Relaxed structures: HfO2

Films of HfO2 were cut with (001), (010) or (110) faces. Each has the bulk's composition, and bare surfaces. The in-plane lattice was held at the bulk's, and all atoms relaxed.

HfO2 (C2/m), relaxed in HSE06 (VASP):
{"group": "C2/m", "cell": {"a": 6.052, "b": 8.813, "c": 5.653, "beta": 121.31}, "sites": [["Hf", "2a", 0, 0, 0], ["Hf", "4h", 0, 0.1823, 0.5], ["O", "4i", 0.1742, 0, 0.7689], ["O", "8j", 0.2041, 0.1702, 0.2868]]}

HfO2 (C2/m), relaxed in PBEsol (VASP):
{"group": "C2/m", "cell": {"a": 6.027, "b": 8.812, "c": 5.634, "beta": 121.08}, "sites": [["Hf", "2a", 0, 0, 0], ["Hf", "4h", 0, 0.1818, 0.5], ["O", "4i", 0.1771, 0, 0.7696], ["O", "8j", 0.2046, 0.1701, 0.2857]]}

The (001) surface of HfO2 (C2/m), 8.1 Å film, relaxed in HSE06 (VASP):
15
Lattice="5.3454 0.0073 0 -1.9265 4.9861 0 0 0 19.919" pbc="T T F"
O 3.912 0.995 6.457
O -0.487 4.007 6.457
Hf 2.419 0.301 7.514
Hf -0.595 2.364 7.514
O 0.838 1.224 8.405
O 3.266 2.173 8.738
O 0.844 3.83 8.738
Hf 1.651 2.411 9.96
O 2.457 0.992 11.181
O 0.036 2.65 11.181
O 2.464 3.598 11.514
Hf 3.896 2.458 12.405
Hf 0.883 4.521 12.405
O 3.788 0.815 13.462
O -0.61 3.827 13.462

The (001) surface of HfO2 (C2/m), 8.1 Å film, relaxed in PBEsol (VASP):
15
Lattice="5.338 -0.003 0 -1.9334 4.9755 0 0 0 19.919" pbc="T T F"
O 3.922 0.988 6.453
O -0.497 4.014 6.453
Hf 2.421 0.312 7.52
Hf -0.584 2.37 7.52
O 0.827 1.209 8.42
O 3.261 2.168 8.74
O 0.842 3.825 8.74
Hf 1.644 2.401 9.96
O 2.446 0.977 11.179
O 0.027 2.634 11.179
O 2.46 3.593 11.499
Hf 3.872 2.432 12.399
Hf 0.867 4.49 12.399
O 3.785 0.788 13.466
O -0.634 3.814 13.466

The (001) surface of HfO2 (C2/m), 8.1 Å film, relaxed in r2SCAN (VASP):
15
Lattice="5.3489 -0.0064 0 -1.9406 4.9844 0 0 0 19.919" pbc="T T F"
O 3.916 0.977 6.451
O -0.506 4.004 6.451
Hf 2.415 0.298 7.515
Hf -0.595 2.36 7.515
O 0.827 1.208 8.416
O 3.264 2.166 8.739
O 0.839 3.826 8.739
Hf 1.646 2.404 9.96
O 2.452 0.981 11.18
O 0.028 2.641 11.18
O 2.464 3.599 11.504
Hf 3.887 2.448 12.404
Hf 0.876 4.509 12.404
O 3.797 0.803 13.468
O -0.624 3.831 13.468

The (010) surface of HfO2 (C2/m), 11.8 Å film, relaxed in HSE06 (VASP):
24
Lattice="5.747 0.0021 0 -2.4699 5.0854 0 0 0 23.256" pbc="T T F"
O 4.238 0.647 6.392
O -0.96 4.441 6.392
Hf -1.235 2.543 6.85
Hf 2.874 0.001 7.677
O 2.996 2.225 7.988
O 0.281 2.863 7.988
O 1.658 0.489 9.369
O 1.619 4.599 9.369
Hf 1.639 2.544 9.505
Hf 2.874 0.001 10.97
O 3.01 2.124 10.969
O 0.268 2.964 10.969
O 4.376 0.422 12.287
Hf -1.235 2.543 12.286
O -1.099 4.666 12.287
Hf 0 0 13.751
O -0.019 2.055 13.887
O 3.296 3.033 13.887
O 4.39 0.321 15.268
O -1.112 4.766 15.268
Hf -1.235 2.543 15.579
Hf 2.874 0.001 16.406
O 3.148 1.899 16.864
O 0.129 3.188 16.864

The (010) surface of HfO2 (C2/m), 11.8 Å film, relaxed in PBEsol (VASP):
24
Lattice="5.745 -0.0019 0 -2.4726 5.0624 0 0 0 23.256" pbc="T T F"
O 4.242 0.625 6.386
O -0.97 4.435 6.386
Hf -1.236 2.531 6.842
Hf 2.872 -0.001 7.68
O 2.995 2.215 7.989
O 0.277 2.846 7.989
O 1.646 0.475 9.368
O 1.626 4.585 9.368
Hf 1.636 2.53 9.507
Hf 2.872 -0.001 10.965
O 3.006 2.12 10.97
O 0.266 2.94 10.97
O 4.375 0.408 12.286
Hf -1.236 2.531 12.291
O -1.103 4.653 12.286
Hf 0 0 13.749
O -0.01 2.055 13.888
O 3.282 3.006 13.888
O 4.386 0.314 15.267
O -1.114 4.747 15.267
Hf -1.236 2.531 15.576
Hf 2.872 -0.001 16.414
O 3.139 1.903 16.87
O 0.133 3.157 16.87

The (010) surface of HfO2 (C2/m), 11.8 Å film, relaxed in r2SCAN (VASP):
24
Lattice="5.7427 -0.0065 0 -2.4756 5.0784 0 0 0 23.256" pbc="T T F"
O 4.24 0.627 6.38
O -0.973 4.445 6.38
Hf -1.238 2.539 6.831
Hf 2.871 -0.003 7.671
O 2.99 2.218 7.978
O 0.277 2.854 7.978
O 1.646 0.477 9.365
O 1.621 4.595 9.365
Hf 1.634 2.536 9.499
Hf 2.871 -0.003 10.966
O 3.006 2.122 10.964
O 0.261 2.95 10.964
O 4.37 0.407 12.292
Hf -1.238 2.539 12.29
O -1.103 4.665 12.292
Hf 0 0 13.757
O -0.012 2.059 13.891
O 3.279 3.013 13.891
O 4.386 0.311 15.278
O -1.119 4.761 15.278
Hf -1.238 2.539 15.585
Hf 2.871 -0.003 16.425
O 3.136 1.903 16.876
O 0.131 3.169 16.876

The (110) surface of HfO2 (C2/m), 8.9 Å film, relaxed in HSE06 (VASP):
18
Lattice="5.6535 -0.005 0 -1.5678 5.1103 0 0 0 20.8227" pbc="T T F"
O 2.578 1.607 6.633
O -0.381 2.91 7.388
Hf 4.204 1.145 7.568
O 2.536 4.283 7.985
Hf 1.507 2.467 8.073
O 0.528 0.681 8.423
Hf 4.368 3.908 9.037
O 3.356 2.033 9.08
O 0.567 3.291 9.81
O 4.116 4.193 11.013
O 2.894 0.34 11.743
Hf 0.315 3.576 11.785
O 0.07 1.697 12.4
O 2.147 3.2 12.838
Hf 3.176 5.016 12.75
Hf 2.047 1.229 13.255
O -0.59 4.579 13.435
O 3.673 0.766 14.19

The (110) surface of HfO2 (C2/m), 8.9 Å film, relaxed in PBEsol (VASP):
18
Lattice="5.634 0.0013 0 -1.5566 5.1059 0 0 0 20.8227" pbc="T T F"
O 2.576 1.614 6.626
O -0.376 2.917 7.381
Hf 4.201 1.152 7.574
O 2.535 4.284 7.986
Hf 1.509 2.471 8.07
O 0.54 0.683 8.43
Hf 4.359 3.91 9.039
O 3.351 2.029 9.093
O 0.58 3.291 9.81
O 4.095 4.194 11.012
O 2.881 0.35 11.729
Hf 0.316 3.575 11.784
O 0.058 1.695 12.393
O 2.14 3.201 12.836
Hf 3.166 5.014 12.752
Hf 2.031 1.227 13.248
O -0.583 4.567 13.442
O 3.656 0.765 14.197

The (110) surface of HfO2 (C2/m), 8.9 Å film, relaxed in r2SCAN (VASP):
18
Lattice="5.6497 -0.0009 0 -1.5629 5.1154 0 0 0 20.8227" pbc="T T F"
O 2.581 1.607 6.628
O -0.374 2.912 7.381
Hf 4.208 1.144 7.568
O 2.54 4.285 7.982
Hf 1.512 2.467 8.073
O 0.539 0.678 8.431
Hf 4.371 3.912 9.037
O 3.363 2.028 9.088
O 0.578 3.294 9.812
O 4.107 4.202 11.011
O 2.886 0.353 11.734
Hf 0.315 3.584 11.785
O 0.059 1.704 12.392
Hf 3.174 5.029 12.749
O 2.145 3.211 12.841
Hf 2.04 1.237 13.255
O -0.59 4.585 13.442
O 3.668 0.773 14.195
